Relaxed structures from a DFT study of P on S's site in CdS (P63mc)

They can include metastable forms and reference structures, such as a clean host or a free molecule. Learned potentials proposed many of the starting structures, and made any amorphous part.

A periodic cell (Cd48PS47, charge +4, atomic moments summing to 0.6 μB), relaxed in r2SCAN+rVV10:
96
Lattice="0 0 13.4722 12.4308 7.1769 0 0 14.3539 0" pbc="T T T"
Cd 6.207 5.886 0.007
Cd 10.359 13.211 -0.001
Cd 10.353 20.212 0.079
P 10.331 9.513 1.755
S 8.326 9.657 2.294
S 4.241 9.55 2.45
S 2.165 5.949 2.473
S 6.293 5.892 2.523
S 0.066 9.468 2.486
S 2.039 13.091 2.529
S 6.201 13.142 2.481
S 10.368 13.115 2.523
S 4.166 16.732 2.477
S 8.315 16.685 2.456
S 10.402 20.119 2.596
Cd 2.176 8.362 3.312
Cd 4.16 11.911 3.327
Cd 6.262 15.535 3.319
Cd 10.38 15.553 3.322
Cd 4.197 4.737 3.381
Cd 6.057 8.174 3.433
Cd 0.076 11.769 3.45
Cd 8.252 12.087 3.422
Cd 8.281 18.976 3.443
Cd 0.077 5.273 3.551
Cd 2.556 15.252 3.578
Cd 10.416 7.849 3.829
S 2.087 8.37 5.83
S 4.165 11.955 5.838
S 6.23 15.56 5.836
S 10.381 15.557 5.837
S 4.149 4.774 5.877
S 6.254 8.362 5.894
S 0.015 11.953 5.941
S 8.295 11.965 5.904
S 8.317 19.13 5.936
S 0.026 4.76 5.961
S 2.077 15.531 5.978
S 10.389 8.381 6.183
Cd 6.221 5.944 6.697
Cd 2.128 6.016 6.723
Cd 0.02 9.537 6.708
Cd 4.141 9.574 6.667
Cd 2.112 13.089 6.741
Cd 6.2 13.187 6.678
Cd 10.361 13.198 6.682
Cd 8.305 16.71 6.708
Cd 4.204 16.755 6.725
Cd 8.214 9.636 6.8
Cd 0.099 2.426 6.894
Cd 10.379 20.206 6.866
S 4.171 2.42 9.239
S 6.229 5.937 9.215
S 2.128 6.015 9.237
S 4.138 9.591 9.19
S 6.18 13.197 9.202
S 10.353 13.195 9.199
S 8.308 16.744 9.232
S 12.426 16.74 9.231
S 2.086 13.097 9.255
S 8.215 9.628 9.361
S 10.377 20.312 9.394
S 0.07 2.43 9.504
Cd 10.33 8.399 9.585
Cd 0.016 4.983 10.039
Cd 6.12 8.3 9.983
Cd 2.08 8.411 10.041
Cd 8.266 12.099 10.01
Cd 6.24 15.57 10.046
Cd 4.159 4.791 10.086
Cd 0.051 11.908 10.109
Cd 4.181 11.945 10.078
Cd 2.246 15.437 10.054
Cd 10.364 15.569 10.076
Cd 8.255 19.101 10.083
Cd 0.096 2.441 12.518
S 6.062 8.235 12.532
S 4.122 4.778 12.613
S 8.304 4.82 12.617
S 2.012 8.395 12.573
S 4.179 11.944 12.612
S 8.28 12.105 12.559
S 12.42 12.056 12.597
S 2.118 15.448 12.618
S 6.201 15.601 12.58
S 10.344 15.563 12.606
S 12.418 19.172 12.639
Cd 7.844 9.771 13.056
S 10.293 8.56 13.338
Cd 4.134 2.404 13.408
Cd 2.099 6.029 13.407
Cd 4.07 9.553 13.389
Cd 6.181 13.248 13.428
Cd 8.277 16.763 13.4
Cd 12.393 16.764 13.434
Cd 2.1 13.061 13.47

A periodic cell (Cd24PS23, charge +1), relaxed in r2SCAN+rVV10:
48
Lattice="8.2872 0 -6.7361 -4.1436 7.1769 -6.7361 4.1436 7.1769 6.7361" pbc="T T T"
Cd 2.386 8.332 -9.885
P 4.748 9.269 -9.812
S 5.733 8.602 -7.932
S 4.073 4.762 -7.62
S 1.943 8.333 -7.394
Cd 8.014 9.597 -6.974
Cd 6.061 6.058 -6.854
Cd 2.027 5.933 -6.68
Cd 4.114 2.429 -6.614
Cd 3.876 9.696 -6.503
Cd -1.773 8.203 -4.396
S 8.218 9.541 -4.405
S -2.014 5.732 -4.337
S 6.435 5.907 -4.312
S 0.254 9.637 -4.258
S 2.209 5.935 -4.165
S 6.248 13.208 -4.162
S 4.409 2.345 -4.095
S 4.266 9.512 -4.055
Cd 0.12 4.752 -3.462
Cd 4.347 4.793 -3.418
Cd 4.216 11.943 -3.368
Cd 8.264 11.89 -3.435
Cd 2.294 1.207 -3.302
Cd 6.339 8.243 -3.307
Cd 2.183 8.313 -3.303
Cd 8.432 4.626 -3.156
S -0.1 4.896 -0.907
S 4.117 4.94 -0.882
S 10.215 8.383 -0.948
S -0.165 12.012 -0.9
S 1.918 8.423 -0.787
S 6.185 8.45 -0.78
S 4.144 11.904 -0.83
S 2.061 1.2 -0.667
Cd -0.096 2.425 -0.738
S 8.159 4.895 -0.636
Cd 4.157 2.598 -0.062
Cd 2.005 12.983 -0.148
Cd 1.995 6.009 -0.032
Cd 6.119 6.118 0.147
Cd 10.28 6.056 0.067
Cd 4.052 9.538 0.06
S 2.022 5.95 2.488
S 4.242 9.465 2.642
S 6.253 5.995 2.669
Cd 1.987 8.363 3.2
Cd 4.101 4.828 3.314

A periodic cell (Cd24PS23, charge +1), relaxed in r2SCAN+rVV10:
48
Lattice="8.2872 0 -6.7361 -4.1436 7.1769 -6.7361 4.1436 7.1769 6.7361" pbc="T T T"
Cd 5.934 8.301 -10.43
Cd 1.933 8.281 -9.85
S 6.15 8.423 -7.833
S 4.184 4.72 -7.563
S 2.197 8.388 -7.386
Cd 6.143 6.116 -6.8
Cd 2.136 5.953 -6.715
Cd 0.135 9.612 -6.667
Cd 4.268 9.716 -6.733
Cd 6.253 13.185 -6.557
Cd 4.321 2.457 -6.482
S 6.795 1.505 -6.426
P 7.868 2.165 -4.565
S 8.16 9.562 -4.351
S 6.106 6.051 -4.267
S -2.157 5.854 -4.23
S 2.058 5.992 -4.187
S -0.138 9.516 -4.158
S 4.115 9.529 -4.2
S 6.1 13.078 -4.054
S 4.05 2.382 -4.001
Cd 8.06 4.606 -3.645
Cd -0.022 4.807 -3.46
Cd 2.002 8.387 -3.372
Cd 8.211 11.889 -3.351
Cd 4.109 4.809 -3.334
Cd 6.184 8.375 -3.293
Cd 4.035 11.865 -3.288
S 8.423 4.873 -1.029
S 2.314 1.101 -0.863
S 0.024 5.048 -0.931
S -0.062 12.042 -0.895
S 4.224 4.813 -0.807
S 6.457 8.404 -0.774
S 2.147 8.499 -0.798
S 4.178 11.961 -0.771
Cd 0.618 2.765 -0.334
Cd -0.093 9.602 -0.205
Cd 6.356 5.962 -0.058
Cd 2.177 6.074 -0.08
Cd 4.337 9.572 0.001
Cd 2.044 13.073 -0.002
S 1.938 5.869 2.468
S 6.165 5.876 2.481
Cd 1.983 8.332 2.647
S 4.14 9.529 2.583
Cd 4.053 4.759 3.305
Cd 6.172 8.221 3.347

A periodic cell (Cd24PS23, charge +2, atomic moments summing to 0.6 μB), relaxed in r2SCAN+rVV10:
48
Lattice="8.2872 0 -6.7361 -4.1436 7.1769 -6.7361 4.1436 7.1769 6.7361" pbc="T T T"
Cd 4.164 4.795 -10.12
Cd 2.158 8.414 -9.981
P 4.687 9.316 -9.991
S 5.7 8.677 -8.306
S 4.066 4.811 -7.598
S 2.026 8.36 -7.484
Cd 4.088 2.434 -6.692
Cd 6.151 5.718 -6.678
Cd 1.998 5.98 -6.694
Cd 4.028 9.647 -6.617
Cd -1.85 8.181 -4.598
S -2.027 5.717 -4.419
S 0.18 9.594 -4.268
S 4.282 2.438 -4.156
S 2.126 5.979 -4.183
S 6.313 5.969 -4.209
S 4.233 9.531 -4.153
S 8.257 9.553 -4.23
S 6.274 13.243 -4.146
Cd 0.069 4.763 -3.463
Cd 4.201 4.84 -3.35
Cd 10.302 8.309 -3.384
Cd 4.231 11.939 -3.396
Cd 2.242 1.187 -3.343
Cd 6.259 8.336 -3.289
Cd 2.151 8.353 -3.342
Cd 8.254 4.718 -3.139
S -0.013 4.855 -0.89
S 4.185 11.859 -0.859
S -0.179 11.971 -0.907
S 4.107 4.945 -0.83
S 2.017 8.381 -0.808
S 6.189 8.408 -0.771
S 10.295 8.4 -0.811
S 2.169 1.165 -0.705
Cd 0.017 2.384 -0.626
S 8.177 4.883 -0.638
Cd 2.034 12.951 -0.256
Cd 4.259 2.602 -0.064
Cd 0.089 9.7 0.018
Cd 2.014 6.017 0.069
Cd 10.295 6.028 0.087
Cd 4.111 9.529 0.116
Cd 6.129 6.083 0.181
S 1.965 5.907 2.573
S 6.231 5.96 2.698
S 4.199 9.462 2.679
Cd 4.077 4.764 3.303

A periodic cell (Cd24PS23, charge +4, net moment 1 μB), relaxed in HSE06:
48
Lattice="8.2872 0 -6.7361 -4.1436 7.1769 -6.7361 4.1436 7.1769 6.7361" pbc="T T T"
Cd 4.287 4.759 -10.113
Cd 2.161 7.856 -9.738
S 4.13 4.94 -7.611
S 6.229 8.385 -7.495
S 2.085 8.44 -7.445
S 6.175 1.402 -6.885
Cd 6.24 5.969 -6.736
Cd 4.187 9.623 -6.721
Cd 2.083 6.041 -6.612
Cd 8.25 9.638 -6.647
Cd 6.24 13.081 -6.645
P 6.19 2.352 -5.009
S 4.185 2.553 -4.511
S 6.255 5.934 -4.236
S -2.051 6.033 -4.247
S 4.16 9.55 -4.213
S 0.085 9.609 -4.173
S 6.257 12.945 -4.163
S 2.133 6.054 -4.12
S 8.324 9.522 -4.081
Cd 0.04 4.894 -3.458
Cd 6.164 8.322 -3.443
Cd 4.177 4.906 -3.294
Cd 0.108 11.959 -3.284
Cd 8.38 5.298 -3.24
Cd 2.145 8.428 -3.247
Cd 4.185 11.828 -3.221
Cd -1.571 8.166 -3.139
S 2.196 1.146 -0.933
Cd 0.132 2.431 -0.907
S 0.004 4.857 -0.908
S 6.079 8.245 -0.899
S 4.174 4.762 -0.828
S 8.346 4.818 -0.843
S 0.01 12.007 -0.783
S 2.046 8.421 -0.695
S 4.216 11.959 -0.727
Cd 7.903 9.753 -0.483
Cd 2.11 5.964 -0.111
Cd 6.243 5.895 0.032
Cd 4.161 9.58 0.04
Cd 2.113 13.132 -0.034
Cd 4.113 2.44 0.059
S 2.21 5.902 2.456
S 6.338 5.861 2.533
Cd 2.18 8.346 2.659
S 4.314 9.586 2.668
Cd 6.327 8.173 3.295

A periodic cell (Cd24PS23, charge +3), relaxed in HSE06:
48
Lattice="8.2872 0 -6.7361 -4.1436 7.1769 -6.7361 4.1436 7.1769 6.7361" pbc="T T T"
Cd 4.275 4.76 -10.097
Cd 2.322 8.048 -9.933
S 4.152 4.923 -7.598
S 6.231 8.343 -7.487
S 2.09 8.394 -7.535
S 6.203 1.354 -6.84
Cd 6.269 5.897 -6.69
Cd 2.078 6.029 -6.672
Cd 0.018 9.592 -6.707
Cd 4.155 9.564 -6.728
Cd 8.244 9.62 -6.655
Cd 6.228 13.109 -6.549
P 6.273 2.537 -5.024
S 4.171 2.625 -4.501
S -2.051 6.017 -4.251
S 6.241 6.023 -4.195
S 2.108 6.076 -4.161
S 0.076 9.617 -4.181
S 4.144 9.57 -4.209
S 8.351 9.528 -4.092
S 6.247 12.947 -4.08
Cd 0.045 4.861 -3.486
Cd 6.171 8.403 -3.404
Cd 4.155 4.92 -3.332
Cd 2.136 8.43 -3.253
Cd 0.082 11.97 -3.268
Cd 8.335 5.292 -3.198
Cd 4.153 11.86 -3.22
Cd -1.562 8.147 -3.135
S 2.194 1.15 -0.914
Cd 0.08 2.383 -0.936
S 0.021 4.831 -0.935
S 6.109 8.259 -0.87
S 4.19 4.758 -0.843
S 8.358 4.789 -0.804
S -0.022 11.995 -0.767
S 2.053 8.4 -0.697
S 4.186 11.927 -0.711
Cd 7.968 9.735 -0.383
Cd 2.117 5.937 -0.113
Cd 6.253 5.893 0.044
Cd 2.088 13.132 -0.045
Cd 4.167 9.554 0.076
S 2.168 5.881 2.462
S 6.3 5.896 2.556
Cd 2.198 8.326 2.708
S 4.348 9.542 2.699
Cd 6.526 8.231 3.306

A periodic cell (Cd24PS23, charge +2, net moment 1 μB), relaxed in HSE06:
48
Lattice="8.2872 0 -6.7361 -4.1436 7.1769 -6.7361 4.1436 7.1769 6.7361" pbc="T T T"
Cd 4.125 4.848 -10.11
Cd 1.668 8.135 -9.961
S 4.117 4.77 -7.596
S 2.127 8.377 -7.575
S 6.243 8.396 -7.515
Cd -2.107 6.041 -6.776
Cd 2.069 5.97 -6.754
Cd 6.171 5.984 -6.808
Cd 0.044 9.541 -6.704
Cd 4.184 9.549 -6.682
P 9.128 3.059 -4.433
S 6.084 6.073 -4.259
S 6.182 13.134 -4.258
S 4.128 2.421 -4.216
S 2.102 5.975 -4.235
S -2.161 6.106 -4.245
S 0.216 9.441 -4.2
S 4.171 9.606 -4.166
S 8.292 9.608 -4.193
Cd -0.054 4.911 -3.571
Cd 4.078 11.981 -3.366
Cd 2.037 1.27 -3.315
Cd 4.099 4.781 -3.325
Cd 2.231 8.285 -3.267
Cd -1.89 8.418 -3.268
Cd 6.228 8.444 -3.332
Cd 0.122 11.758 -3.321
Cd 10.407 8.95 -3.158
Cd 7.847 4.972 -3.051
S -0.122 4.833 -1.045
S 2.074 1.266 -0.806
S 4.155 4.752 -0.806
S 6.22 8.366 -0.821
S 10.394 8.402 -0.76
S -0.002 11.938 -0.832
S 4.111 12.003 -0.834
S 8.219 4.812 -0.671
S 2.103 8.292 -0.738
Cd 1.978 5.854 -0.208
Cd 0.001 2.535 -0.069
Cd 10.384 5.967 -0.059
Cd 4.153 9.599 -0.067
Cd 0.052 9.552 0.007
Cd 8.26 9.581 -0.011
Cd 6.116 6.036 0.12
S 1.868 4.887 2.281
S 4.18 9.638 2.475
S 6.133 6.045 2.622

A periodic cell (Cd24PS23, charge +1), relaxed in HSE06:
48
Lattice="8.2872 0 -6.7361 -4.1436 7.1769 -6.7361 4.1436 7.1769 6.7361" pbc="T T T"
Cd 4.121 4.874 -10.134
Cd 1.809 8.272 -9.994
S 4.137 4.776 -7.613
S 2.155 8.39 -7.572
S 6.243 8.367 -7.546
Cd 2.076 5.969 -6.789
Cd 6.205 5.969 -6.76
Cd 0.043 9.527 -6.698
Cd 4.221 9.553 -6.653
P 8.962 3.044 -4.334
S 2.078 5.996 -4.265
S -2.143 6.094 -4.272
S 6.194 13.211 -4.266
S 4.148 2.442 -4.238
S 6.08 6.084 -4.22
S 0.228 9.421 -4.198
S 8.298 9.628 -4.209
S 4.196 9.616 -4.129
Cd -0.049 4.915 -3.536
Cd 2.066 1.259 -3.358
Cd 4.07 4.813 -3.351
Cd -1.954 8.455 -3.35
Cd -0.012 11.766 -3.388
Cd 4.081 12.026 -3.411
Cd 6.261 8.431 -3.317
Cd 2.24 8.293 -3.244
Cd 10.413 8.934 -3.179
Cd 7.627 4.636 -2.984
S -0.108 4.798 -1.025
S 2.109 1.234 -0.86
S -0.012 11.916 -0.858
S 4.12 11.995 -0.867
S 4.147 4.737 -0.83
S 6.23 8.38 -0.802
S 10.435 8.402 -0.778
S 2.109 8.234 -0.715
S 8.184 4.816 -0.598
Cd 1.976 5.784 -0.056
Cd 10.37 5.959 -0.096
Cd 4.138 9.598 -0.082
Cd 2.03 13.199 -0.072
Cd 0.073 2.501 0.019
Cd 0.047 9.523 -0.025
Cd 8.302 9.579 -0.035
Cd 6.082 6.041 0.123
S 1.774 4.949 2.374
S 4.194 9.645 2.461
S 6.084 6.028 2.626

A periodic cell (Cd24PS23, net moment 1 μB), relaxed in HSE06:
48
Lattice="8.2872 0 -6.7361 -4.1436 7.1769 -6.7361 4.1436 7.1769 6.7361" pbc="T T T"
Cd 4.155 4.789 -10.108
Cd 6.149 8.285 -10.082
Cd 2.093 8.383 -9.98
S 4.14 4.782 -7.57
S 2.054 8.384 -7.476
S 6.198 8.371 -7.543
Cd 2.073 5.961 -6.732
Cd 6.214 5.974 -6.728
Cd 4.147 9.595 -6.716
Cd 8.275 9.574 -6.744
S 4.209 2.399 -4.203
P 8.31 2.437 -4.227
S -2.051 5.93 -4.226
S 2.085 5.992 -4.2
S 6.176 6.047 -4.195
S -0.075 9.566 -4.169
S 4.117 9.609 -4.178
S 8.286 9.582 -4.204
S 6.235 13.204 -4.187
Cd 2.102 1.204 -3.404
Cd 0.029 4.77 -3.391
Cd 4.149 4.795 -3.362
Cd 8.207 4.807 -3.356
Cd 2.039 8.388 -3.377
Cd 6.2 8.425 -3.359
Cd 4.147 12.002 -3.369
S 2.073 1.195 -0.88
S -0.013 4.805 -0.87
S 10.373 8.39 -0.853
S 4.122 4.782 -0.823
S 8.279 4.811 -0.805
S 2.055 8.376 -0.84
S 6.21 8.381 -0.823
S -0.018 11.968 -0.827
S 4.137 11.971 -0.836
Cd 0.02 2.415 0.003
Cd 4.093 2.396 0.03
Cd 2.044 5.981 -0.001
Cd 6.189 5.981 -0.003
Cd 10.353 6.01 0.004
Cd 4.128 9.575 -0.025
Cd 8.297 9.562 -0.015
Cd 2.058 13.172 -0.022
S 2.035 5.976 2.541
S 6.201 5.982 2.535
S 4.161 9.558 2.512
Cd 2.077 8.381 3.348
Cd 4.117 4.797 3.372

A periodic cell (Cd24PS23, charge -1), relaxed in HSE06:
48
Lattice="8.2872 0 -6.7361 -4.1436 7.1769 -6.7361 4.1436 7.1769 6.7361" pbc="T T T"
Cd 4.156 4.837 -10.11
Cd 6.162 8.431 -10.105
S 4.136 4.788 -7.564
S 2.031 8.368 -7.544
S 6.222 8.36 -7.533
Cd 4.126 9.566 -6.772
Cd -2.106 6.012 -6.736
Cd 2.053 5.98 -6.745
Cd 6.218 5.97 -6.707
Cd -0.039 9.55 -6.705
Cd 8.276 9.578 -6.731
Cd 8.275 2.399 -6.645
S 4.136 2.384 -4.207
P 8.293 2.401 -4.186
S -2.051 6 -4.204
S 2.102 5.982 -4.203
S 6.218 6.021 -4.173
S 0.03 9.564 -4.172
S 4.152 9.582 -4.212
S 8.302 9.611 -4.193
S 6.189 13.158 -4.17
Cd 6.286 1.244 -3.378
Cd 8.287 4.728 -3.37
Cd 0.014 4.812 -3.391
Cd 4.175 4.766 -3.373
Cd 2.103 8.373 -3.368
Cd 6.231 8.411 -3.372
Cd 4.115 11.967 -3.377
S 2.049 1.205 -0.867
S -0.025 4.783 -0.87
S 10.353 8.375 -0.863
S 4.11 4.772 -0.827
S 8.264 4.81 -0.798
S 2.06 8.366 -0.828
S 6.204 8.378 -0.83
S -0.032 11.974 -0.825
S 4.112 11.969 -0.833
Cd 2.026 5.961 0.008
Cd 6.177 5.975 0.001
Cd 10.33 6.007 0.032
Cd 4.13 9.575 -0.012
Cd 8.298 9.563 -0.005
S 2.057 6.023 2.538
S 6.18 5.982 2.54
S 4.154 9.594 2.519
Cd 6.218 8.381 3.347
Cd 4.095 4.785 3.365
Cd 2.09 8.402 3.353

A periodic cell (Cd24PS23, net moment 1 μB), relaxed in HSE06:
48
Lattice="8.2872 0 -6.7361 -4.1436 7.1769 -6.7361 4.1436 7.1769 6.7361" pbc="T T T"
Cd 4.17 4.798 -10.103
Cd 6.155 8.309 -10.065
Cd 2.045 8.363 -10.001
S 4.138 4.788 -7.566
S 2.066 8.39 -7.502
S 6.212 8.361 -7.526
Cd 8.268 2.383 -6.73
Cd 2.069 5.968 -6.728
Cd 6.217 5.965 -6.717
Cd 4.163 9.594 -6.718
Cd 8.282 9.576 -6.738
S 4.196 2.412 -4.208
P 8.333 2.434 -4.228
S -2.044 5.946 -4.221
S 2.081 5.995 -4.196
S 6.182 6.046 -4.185
S -0.057 9.565 -4.172
S 4.123 9.608 -4.179
S 8.291 9.591 -4.202
S 6.241 13.201 -4.193
Cd 2.1 1.212 -3.399
Cd 0.023 4.77 -3.385
Cd 4.149 4.809 -3.356
Cd 2.046 8.392 -3.37
Cd 6.209 8.429 -3.36
Cd 4.147 12.002 -3.374
Cd 8.202 4.786 -3.337
S 2.073 1.202 -0.874
S -0.019 4.784 -0.862
S 10.348 8.373 -0.878
S 4.117 4.783 -0.819
S 8.27 4.813 -0.79
S 2.06 8.371 -0.832
S 6.21 8.384 -0.823
S -0.015 11.968 -0.831
S 4.136 11.979 -0.839
Cd 4.102 2.397 0.028
Cd 2.031 5.973 0
Cd 6.181 5.988 0.003
Cd 10.351 6.005 -0.008
Cd 4.129 9.581 -0.023
Cd 8.297 9.565 -0.022
Cd 2.055 13.178 -0.019
S 2.027 5.96 2.539
S 6.202 5.991 2.54
S 4.159 9.56 2.51
Cd 2.076 8.367 3.328
Cd 4.118 4.793 3.366

A periodic cell (Cd24PS23, charge +4, net moment 1 μB), relaxed in DD-RSH-CAM:
48
Lattice="8.2872 0 -6.7361 -4.1436 7.1769 -6.7361 4.1436 7.1769 6.7361" pbc="T T T"
Cd 4.286 4.76 -10.114
Cd 2.157 7.856 -9.734
S 4.128 4.943 -7.612
S 6.226 8.387 -7.493
S 2.083 8.443 -7.439
S 6.174 1.408 -6.891
Cd 6.239 5.971 -6.737
Cd 4.186 9.625 -6.718
Cd 2.085 6.045 -6.607
Cd 8.246 9.641 -6.641
Cd 6.238 13.087 -6.645
P 6.192 2.358 -5.025
S 4.196 2.551 -4.518
S 6.254 5.928 -4.237
S -2.054 6.037 -4.249
S 4.158 9.55 -4.212
S 0.087 9.608 -4.17
S 6.255 12.944 -4.164
S 2.132 6.056 -4.114
S 8.322 9.519 -4.071
Cd 0.037 4.894 -3.46
Cd 6.159 8.318 -3.444
Cd 4.176 4.903 -3.295
Cd 0.109 11.958 -3.284
Cd 8.381 5.284 -3.245
Cd 2.145 8.43 -3.241
Cd 4.185 11.827 -3.22
Cd -1.581 8.174 -3.141
S 2.198 1.145 -0.935
Cd 0.131 2.429 -0.921
S 0.002 4.857 -0.909
S 6.076 8.241 -0.9
S 4.175 4.76 -0.828
S 8.348 4.818 -0.844
S 0.008 12.008 -0.781
S 2.045 8.424 -0.684
S 4.221 11.959 -0.723
Cd 7.906 9.751 -0.489
Cd 2.111 5.963 -0.112
Cd 6.244 5.893 0.033
Cd 4.164 9.58 0.046
Cd 2.114 13.132 -0.035
Cd 4.111 2.44 0.062
S 2.212 5.898 2.454
S 6.339 5.859 2.535
Cd 2.181 8.344 2.654
S 4.319 9.585 2.675
Cd 6.338 8.175 3.292

A periodic cell (Cd24PS23, charge +3), relaxed in DD-RSH-CAM:
48
Lattice="8.2872 0 -6.7361 -4.1436 7.1769 -6.7361 4.1436 7.1769 6.7361" pbc="T T T"
Cd 4.274 4.76 -10.097
Cd 2.323 8.047 -9.936
S 4.151 4.925 -7.599
S 6.229 8.34 -7.485
S 2.088 8.398 -7.536
S 6.203 1.357 -6.841
Cd 6.269 5.895 -6.687
Cd 2.079 6.033 -6.671
Cd 0.017 9.592 -6.704
Cd 4.154 9.565 -6.726
Cd 8.24 9.621 -6.65
Cd 6.226 13.112 -6.549
P 6.276 2.549 -5.039
S 4.184 2.623 -4.506
S -2.054 6.021 -4.253
S 6.24 6.023 -4.192
S 2.107 6.078 -4.158
S 0.077 9.617 -4.178
S 4.141 9.572 -4.209
S 8.351 9.525 -4.085
S 6.245 12.945 -4.079
Cd 0.043 4.861 -3.49
Cd 2.389 1.056 -3.43
Cd 6.167 8.403 -3.404
Cd 4.155 4.918 -3.333
Cd 0.081 11.97 -3.268
Cd 8.334 5.276 -3.204
Cd 2.136 8.431 -3.247
Cd 4.152 11.86 -3.217
Cd -1.571 8.154 -3.137
S 2.194 1.15 -0.914
Cd 0.079 2.383 -0.947
S 0.021 4.832 -0.94
S 6.108 8.256 -0.87
S 4.191 4.756 -0.844
S 8.359 4.787 -0.806
S -0.024 11.996 -0.765
S 2.051 8.403 -0.685
S 4.189 11.926 -0.707
Cd 7.973 9.733 -0.387
Cd 2.117 5.935 -0.114
Cd 6.254 5.891 0.044
Cd 2.089 13.132 -0.046
Cd 4.171 9.553 0.081
S 2.168 5.877 2.459
S 6.3 5.897 2.558
Cd 2.199 8.323 2.707
S 4.353 9.539 2.706

A periodic cell (Cd24PS23, charge +2, net moment 1 μB), relaxed in DD-RSH-CAM:
48
Lattice="8.2872 0 -6.7361 -4.1436 7.1769 -6.7361 4.1436 7.1769 6.7361" pbc="T T T"
Cd 4.121 4.846 -10.111
Cd 1.679 8.139 -9.966
S 4.116 4.768 -7.597
S 2.129 8.379 -7.576
S 6.243 8.397 -7.507
Cd -2.108 6.041 -6.779
Cd 2.071 5.971 -6.754
Cd 6.169 5.983 -6.808
Cd 0.045 9.541 -6.704
Cd 4.184 9.55 -6.678
P 9.139 3.061 -4.435
S 6.079 6.076 -4.26
S 6.18 13.133 -4.258
S 4.13 2.422 -4.216
S 2.103 5.976 -4.235
S -2.165 6.103 -4.247
S 0.218 9.44 -4.199
S 4.17 9.606 -4.163
S 8.293 9.607 -4.193
Cd -0.053 4.911 -3.578
Cd 4.077 11.981 -3.367
Cd 2.037 1.273 -3.316
Cd 4.098 4.781 -3.325
Cd 2.232 8.285 -3.264
Cd -1.877 8.407 -3.258
Cd 6.227 8.445 -3.333
Cd 0.118 11.759 -3.321
Cd 10.407 8.937 -3.163
Cd 7.849 4.986 -3.046
S -0.125 4.835 -1.052
S 2.074 1.268 -0.806
S 4.156 4.753 -0.805
S 6.22 8.364 -0.822
S 10.388 8.396 -0.761
S -0.003 11.938 -0.833
S 4.112 12.004 -0.834
S 8.218 4.813 -0.665
S 2.104 8.291 -0.734
Cd 1.976 5.852 -0.208
Cd -0.004 2.535 -0.085
Cd 10.384 5.965 -0.056
Cd 4.155 9.599 -0.068
Cd 0.054 9.553 0.008
Cd 8.258 9.58 -0.011
Cd 6.115 6.036 0.124
S 1.862 4.889 2.285
S 4.179 9.637 2.472
S 6.131 6.047 2.627

A periodic cell (Cd24PS23, charge +1), relaxed in DD-RSH-CAM:
48
Lattice="8.2872 0 -6.7361 -4.1436 7.1769 -6.7361 4.1436 7.1769 6.7361" pbc="T T T"
Cd 4.117 4.873 -10.136
Cd 1.827 8.28 -10.002
S 4.137 4.774 -7.614
S 2.156 8.393 -7.575
S 6.243 8.367 -7.542
Cd 2.077 5.971 -6.791
Cd 6.205 5.968 -6.76
Cd 0.044 9.527 -6.697
Cd 4.22 9.553 -6.651
P 8.961 3.044 -4.332
S 2.078 5.999 -4.268
S -2.147 6.091 -4.274
S 6.192 13.213 -4.266
S 4.152 2.443 -4.236
S 6.075 6.087 -4.221
S 0.233 9.421 -4.196
S 8.299 9.628 -4.21
S 4.196 9.616 -4.127
Cd -0.049 4.916 -3.542
Cd 2.065 1.262 -3.361
Cd 4.066 4.814 -3.352
Cd -0.018 11.766 -3.388
Cd 4.08 12.027 -3.413
Cd -1.943 8.448 -3.345
Cd 6.263 8.433 -3.317
Cd 2.243 8.292 -3.24
Cd 10.413 8.918 -3.184
Cd 7.625 4.646 -2.976
S -0.109 4.798 -1.031
S 2.112 1.234 -0.862
S -0.012 11.915 -0.859
S 4.121 11.997 -0.869
S 4.148 4.737 -0.83
S 6.23 8.379 -0.802
S 10.433 8.399 -0.778
S 2.111 8.231 -0.709
S 8.183 4.818 -0.588
Cd 1.974 5.781 -0.053
Cd 10.371 5.958 -0.094
Cd 4.138 9.599 -0.084
Cd 2.03 13.198 -0.075
Cd 0.073 2.499 0.007
Cd 0.048 9.523 -0.025
Cd 8.302 9.579 -0.033
Cd 6.081 6.042 0.128
S 1.761 4.949 2.381
S 4.192 9.644 2.458
S 6.08 6.028 2.631

A periodic cell (Cd24PS23, net moment 1 μB), relaxed in DD-RSH-CAM:
48
Lattice="8.2872 0 -6.7361 -4.1436 7.1769 -6.7361 4.1436 7.1769 6.7361" pbc="T T T"
Cd 4.154 4.787 -10.109
Cd 6.159 8.27 -10.075
Cd 2.084 8.375 -9.969
S 4.14 4.782 -7.57
S 2.055 8.383 -7.467
S 6.199 8.372 -7.539
Cd 2.072 5.959 -6.731
Cd 6.212 5.974 -6.729
Cd 4.148 9.596 -6.712
Cd 8.277 9.575 -6.744
S 4.212 2.399 -4.204
P 8.314 2.442 -4.233
S -2.051 5.922 -4.229
S 2.085 5.994 -4.199
S 6.168 6.051 -4.197
S -0.079 9.566 -4.167
S 4.116 9.608 -4.176
S 8.286 9.581 -4.204
S 6.236 13.204 -4.186
Cd 0.031 4.768 -3.393
Cd 4.147 4.795 -3.362
Cd 2.037 8.389 -3.378
Cd 6.2 8.427 -3.358
Cd 4.147 12.002 -3.369
Cd 8.202 4.826 -3.349
S 2.078 1.192 -0.883
S -0.012 4.811 -0.871
S 10.371 8.389 -0.853
S 4.122 4.782 -0.823
S 8.279 4.811 -0.8
S 2.056 8.377 -0.84
S 6.21 8.382 -0.823
S -0.018 11.967 -0.827
S 4.137 11.97 -0.837
Cd 0.023 2.417 -0.02
Cd 4.093 2.398 0.031
Cd 2.046 5.983 -0.001
Cd 6.188 5.983 -0.002
Cd 10.354 6.01 0.004
Cd 4.127 9.575 -0.025
Cd 8.296 9.562 -0.016
Cd 2.059 13.17 -0.025
S 2.035 5.975 2.541
S 6.201 5.982 2.535
S 4.161 9.557 2.511
Cd 2.077 8.381 3.346
Cd 6.247 8.381 3.329
Cd 4.118 4.798 3.372
